Relaxed structures: AlIn3P4

A uniaxial stress strained AlIn3P4 along [110]. Positive strain is tensile. The atoms and the rest of the lattice relaxed, so that the only stress is the imposed one.

AlIn3P4 (P-43m), -1% uniaxial strain along [110], relaxed in PBEsol:
{"group": "Cmm2", "cell": {"a": 8.079, "b": 8.162, "c": 5.801}, "sites": [["Al", "2b", 0, 0.5, 0.0003], ["In", "2a", 0, 0, 0.0013], ["In", "4c", 0.25, 0.25, 0.5009], ["P", "4d", 0.2391, 0.5, 0.76], ["P", "4e", 0, 0.2612, 0.2382]]}

AlIn3P4 (P-43m), +1% uniaxial strain along [110], relaxed in PBEsol:
{"group": "Cmm2", "cell": {"a": 8.159, "b": 8.242, "c": 5.739}, "sites": [["Al", "2b", 0, 0.5, 0.0004], ["In", "2a", 0, 0, 0.0013], ["In", "4c", 0.25, 0.25, 0.5009], ["P", "4d", 0.2392, 0.5, 0.7602], ["P", "4e", 0, 0.261, 0.2381]]}

AlIn3P4 (P-43m), +2% uniaxial strain along [110], relaxed in PBEsol:
{"group": "Cmm2", "cell": {"a": 8.158, "b": 8.324, "c": 5.707}, "sites": [["Al", "2b", 0, 0.5, 0.0008], ["In", "2a", 0, 0, 0.0024], ["In", "4c", 0.25, 0.25, 0.5018], ["P", "4d", 0.2393, 0.5, 0.7595], ["P", "4e", 0, 0.261, 0.2372]]}

AlIn3P4 (P-43m), +2% uniaxial strain along [110], relaxed in r2SCAN:
{"group": "Cmm2", "cell": {"a": 8.192, "b": 8.358, "c": 5.731}, "sites": [["Al", "2b", 0, 0.5, 0.0006], ["In", "2a", 0, 0, 0.0025], ["In", "4c", 0.25, 0.25, 0.5017], ["P", "4d", 0.239, 0.5, 0.7599], ["P", "4e", 0, 0.2615, 0.2368]]}

AlIn3P4 (P-43m), +2% uniaxial strain along [110], other dimensions held, relaxed in PBEsol:
{"group": "Cmm2", "cell": {"a": 8.161, "b": 8.324, "c": 5.77}, "sites": [["Al", "2b", 0, 0.5, 0.0007], ["In", "2a", 0, 0, 0.0023], ["In", "4c", 0.25, 0.25, 0.5017], ["P", "4d", 0.2393, 0.5, 0.7594], ["P", "4e", 0, 0.261, 0.2374]]}
